Relaxed structures: WFeIr6

One point defect at a time was put into WFeIr6: Ir-on-Fe antisite; W vacancy; Ir vacancy (site 1 of 2). The perfect cell has 32 atoms. Its lattice was held, and the atoms relaxed.

A neutral Ir-on-Fe antisite in WFeIr6 (P4/mmm), 32-atom cell, spin-polarized, relaxed in PBEsol:
{"group": "P4/mmm", "cell": {"a": 7.639, "c": 7.64}, "sites": [["Fe", "1b", 0, 0, 0.5], ["Fe", "1c", 0.5, 0.5, 0], ["Fe", "1d", 0.5, 0.5, 0.5], ["Ir", "1a", 0, 0, 0], ["Ir", "4j", 0.2506, 0.2506, 0], ["Ir", "4k", 0.2503, 0.2503, 0.5], ["Ir", "8s", 0, 0.2501, 0.2506], ["Ir", "8t", 0.2505, 0.5, 0.2501], ["W", "2e", 0, 0.5, 0.5], ["W", "2f", 0, 0.5, 0]]}

A neutral Ir-on-Fe antisite in WFeIr6 (P4/mmm), 32-atom cell, spin-polarized, relaxed in r2SCAN:
{"group": "P4/mmm", "cell": {"a": 7.678, "c": 7.691}, "sites": [["Fe", "1b", 0, 0, 0.5], ["Fe", "1c", 0.5, 0.5, 0], ["Fe", "1d", 0.5, 0.5, 0.5], ["Ir", "1a", 0, 0, 0], ["Ir", "4j", 0.2498, 0.2498, 0], ["Ir", "4k", 0.2503, 0.2503, 0.5], ["Ir", "8s", 0, 0.2508, 0.2497], ["Ir", "8t", 0.2491, 0.5, 0.2503], ["W", "2e", 0, 0.5, 0.5], ["W", "2f", 0, 0.5, 0]]}

A neutral W vacancy in WFeIr6 (P4/mmm), 32-atom cell, spin-polarized, relaxed in PBEsol:
{"group": "P4/mmm", "cell": {"a": 7.639, "c": 7.64}, "sites": [["Fe", "2e", 0, 0.5, 0.5], ["Fe", "2f", 0, 0.5, 0], ["Ir", "4j", 0.247, 0.247, 0], ["Ir", "4k", 0.2504, 0.2504, 0.5], ["Ir", "8s", 0, 0.2527, 0.2511], ["Ir", "8t", 0.2495, 0.5, 0.2504], ["W", "1b", 0, 0, 0.5], ["W", "1c", 0.5, 0.5, 0], ["W", "1d", 0.5, 0.5, 0.5]]}

A neutral W vacancy in WFeIr6 (P4/mmm), 32-atom cell, spin-polarized, relaxed in r2SCAN:
{"group": "P4/mmm", "cell": {"a": 7.678, "c": 7.691}, "sites": [["Fe", "2e", 0, 0.5, 0.5], ["Fe", "2f", 0, 0.5, 0], ["Ir", "4j", 0.2473, 0.2473, 0], ["Ir", "4k", 0.2507, 0.2507, 0.5], ["Ir", "8s", 0, 0.2509, 0.2508], ["Ir", "8t", 0.2511, 0.5, 0.2504], ["W", "1b", 0, 0, 0.5], ["W", "1c", 0.5, 0.5, 0], ["W", "1d", 0.5, 0.5, 0.5]]}

A neutral Ir vacancy (site 1 of 2) in WFeIr6 (P4/mmm), 32-atom cell, spin-polarized, relaxed in PBEsol:
{"group": "Cmmm", "cell": {"a": 10.803, "b": 10.803, "c": 7.64}, "sites": [["Fe", "4i", 0, 0.2463, 0], ["Fe", "4j", 0, 0.2515, 0.5], ["Ir", "2b", 0, 0.5, 0], ["Ir", "2c", 0, 0.5, 0.5], ["Ir", "2d", 0, 0, 0.5], ["Ir", "4e", 0.25, 0.25, 0], ["Ir", "4f", 0.25, 0.25, 0.5], ["Ir", "16r", 0.123, 0.1253, 0.2498], ["Ir", "16r", 0.1247, 0.3753, 0.2494], ["W", "4g", 0.2457, 0, 0], ["W", "4h", 0.2499, 0.5, 0.5]]}

A neutral Ir vacancy (site 1 of 2) in WFeIr6 (P4/mmm), 32-atom cell, spin-polarized, relaxed in r2SCAN:
{"group": "Cmmm", "cell": {"a": 10.858, "b": 10.858, "c": 7.691}, "sites": [["Fe", "4i", 0, 0.2452, 0], ["Fe", "4j", 0, 0.2516, 0.5], ["Ir", "2b", 0, 0.5, 0], ["Ir", "2c", 0, 0.5, 0.5], ["Ir", "2d", 0, 0, 0.5], ["Ir", "4e", 0.25, 0.25, 0], ["Ir", "4f", 0.25, 0.25, 0.5], ["Ir", "16r", 0.1235, 0.1246, 0.2499], ["Ir", "16r", 0.1254, 0.376, 0.2494], ["W", "4g", 0.2469, 0, 0], ["W", "4h", 0.2498, 0.5, 0.5]]}
